Crystal record: Mo12Ir2AgPt (Fm-3)

Mo12Ir2AgPt was derived from Mo6IrPt (Pm-3; itself made from Mo3Pt by substitution) by replacing 50% of the Pt by Ag in an ordered pattern.

Structure relaxed by PBE in the program VASP. Relaxed separately: the machine-learned potential SevenNet-l3i5.

Computing times, on virtual CPUs of a shared server
Method | k-points | One run
PBE (VASP) | 6×6×6 | 3 min on 6 CPUs
r2SCAN (VASP) | 6×6×6 | 3 min on 12 CPUs
SevenNet-l3i5 | n/a | under 1 s on 1 CPU
One run is the wall time to compute the 16-atom cell from scratch, at fixed geometry with those k-points, plus any analysis of its bands, orbitals and charges, which differs between methods.

The density of states is a broadened average over interpolated bands, and can be 20% or more from the value at the Fermi level itself.

data_Mo12Ir2AgPt
_symmetry_space_group_name_H-M 'Fm-3'
_symmetry_Int_Tables_number 202
_cell_length_a 10.019
_cell_length_b 10.019
_cell_length_c 10.019
_cell_angle_alpha 90
_cell_angle_beta 90
_cell_angle_gamma 90
loop_
_atom_site_label
_atom_site_fract_x
_atom_site_fract_y
_atom_site_fract_z
Mo1 0 0.1265 0.2514
Ir1 0.25 0.25 0.25
Ag1 0 0 0
Pt1 0 0 0.5

Property | Method and value
Formation energy (eV/atom) | PBE gives 0.021, SevenNet-l3i5 gives 0.005
Volume per atom (Å³) | PBE gives 15.72, SevenNet-l3i5 gives 15.81
Bulk modulus (GPa) | SevenNet-l3i5 gives 264
Density of states within 0.4 eV of E_F (states/eV per atom) | PBE gives 1.04

It has no band gap in PBE, and the states at the Fermi level are mainly Mo d.

At 0 K, SevenNet-l3i5 finds no imaginary vibration at the zone centre. In PBE it is unstable against its elements.